Relaxed structures: Ba2SH2

Films of Ba2SH2 were cut with (11-20) or (10-11) faces. Each has the bulk's composition, and bare surfaces. Indices refer to the conventional cell of the ordered crystal (P-3m1). The in-plane lattice was held at the bulk's, and all atoms relaxed.

Ba2SH2 (P-3m1), relaxed in HSE06 (VASP):
{"group": "P-3m1", "cell": {"a": 4.502, "c": 7.318}, "sites": [["Ba", "2d", "1/3", "2/3", 0.2508], ["H", "2d", "1/3", "2/3", 0.6209], ["S", "1a", 0, 0, 0]]}

Ba2SH2 (P-3m1), relaxed in PBEsol (VASP):
{"group": "P-3m1", "cell": {"a": 4.447, "c": 7.228}, "sites": [["Ba", "2d", "1/3", "2/3", 0.2515], ["H", "2d", "1/3", "2/3", 0.6219], ["S", "1a", 0, 0, 0]]}

The (11-20) surface of Ba2SH2 (P-3m1), 8.9 Å film, relaxed in HSE06 (VASP):
20
Lattice="7.3183 0 0 0 7.7967 0 0 0 19.6893" pbc="T T F"
H 2.845 1.131 6.643
Ba 5.435 1.395 6.643
S 0 3.898 6.566
Ba 1.883 6.402 6.643
H 4.473 6.665 6.643
S 0 0 8.643
Ba 1.824 2.585 8.637
Ba 5.494 5.212 8.637
H 4.552 2.611 8.709
H 2.766 5.186 8.709
H 2.766 1.287 10.981
S 0 3.898 11.046
H 4.552 6.509 10.981
Ba 5.494 1.314 11.052
Ba 1.824 6.483 11.052
Ba 1.883 2.503 13.047
H 4.473 2.767 13.046
H 2.845 5.03 13.046
Ba 5.435 5.293 13.047
S 0 0 13.123

The (11-20) surface of Ba2SH2 (P-3m1), 8.9 Å film, relaxed in PBEsol (VASP):
20
Lattice="7.2276 0 0 0 7.7033 0 0 0 19.6893" pbc="T T F"
S 0 3.852 6.622
H 2.809 1.11 6.703
Ba 5.373 1.375 6.665
Ba 1.855 6.328 6.665
H 4.419 6.593 6.703
S 0 0 8.655
Ba 1.811 2.557 8.669
H 4.505 2.575 8.717
H 2.723 5.129 8.717
Ba 5.416 5.147 8.669
H 2.723 1.277 10.972
Ba 5.416 1.295 11.021
S 0 3.852 11.034
Ba 1.811 6.408 11.021
H 4.505 6.426 10.972
Ba 1.855 2.476 13.024
H 4.419 2.741 12.986
H 2.809 4.962 12.986
Ba 5.373 5.227 13.024
S 0 0 13.067

The (11-20) surface of Ba2SH2 (P-3m1), 8.9 Å film, relaxed in r2SCAN (VASP):
20
Lattice="7.3441 0 0 0 7.8129 0 0 0 19.6893" pbc="T T F"
H 2.851 1.138 6.633
Ba 5.455 1.397 6.629
S 0 3.906 6.562
Ba 1.89 6.416 6.629
H 4.493 6.675 6.633
S 0 0 8.645
Ba 1.834 2.592 8.641
Ba 5.51 5.221 8.641
H 4.57 2.611 8.706
H 2.774 5.202 8.706
H 2.774 1.296 10.983
Ba 5.51 1.315 11.049
S 0 3.906 11.044
Ba 1.834 6.498 11.049
H 4.57 6.517 10.983
S 0 0 13.127
Ba 1.89 2.51 13.061
H 4.493 2.769 13.056
H 2.851 5.044 13.056
Ba 5.455 5.303 13.061

The (10-11) surface of Ba2SH2 (P-3m1), 10.2 Å film, relaxed in HSE06 (VASP):
15
Lattice="4.5015 0 0 -2.2507 8.2918 0 0 0 22.645" pbc="T T F"
H 2.251 6.344 6.491
Ba 0 7.429 6.636
S 2.251 1.583 8.142
H 0 5.893 8.563
Ba 2.251 4.548 9.168
Ba 0 0.89 10.153
H 2.251 6.641 10.894
S 0 3.671 11.323
H 2.251 0.701 11.751
Ba 0 6.452 12.492
Ba 2.251 2.794 13.477
H 0 1.449 14.082
S 2.251 5.758 14.503
Ba 2.251 8.204 16.009
H 2.251 0.998 16.154

The (10-11) surface of Ba2SH2 (P-3m1), 10.2 Å film, relaxed in PBEsol (VASP):
15
Lattice="4.4475 0 0 -2.2237 8.1899 0 0 0 22.645" pbc="T T F"
Ba 0 7.382 6.829
H 2.224 6.253 6.959
S 2.224 1.674 8.151
H 0 6.178 8.994
Ba 2.224 4.57 9.285
Ba 0 0.826 10.161
H 2.224 6.534 11.038
S 0 3.626 11.323
H 2.224 0.717 11.607
Ba 0 6.426 12.484
Ba 2.224 2.681 13.36
H 0 1.074 13.651
S 2.224 5.577 14.494
H 2.224 0.999 15.686
Ba 2.224 8.06 15.816

The (10-11) surface of Ba2SH2 (P-3m1), 10.2 Å film, relaxed in r2SCAN (VASP):
15
Lattice="4.5108 0 0 -2.2554 8.3185 0 0 0 22.645" pbc="T T F"
H 2.255 6.357 6.658
Ba 0 7.484 6.682
S 2.255 1.655 8.11
H 0 6.097 8.735
Ba 2.255 4.615 9.205
Ba 0 0.877 10.14
H 2.255 6.665 10.966
S 0 3.683 11.323
H 2.255 0.701 11.679
Ba 0 6.489 12.505
Ba 2.255 2.751 13.44
H 0 1.269 13.91
S 2.255 5.71 14.535
H 2.255 1.009 15.987
Ba 2.255 8.2 15.963
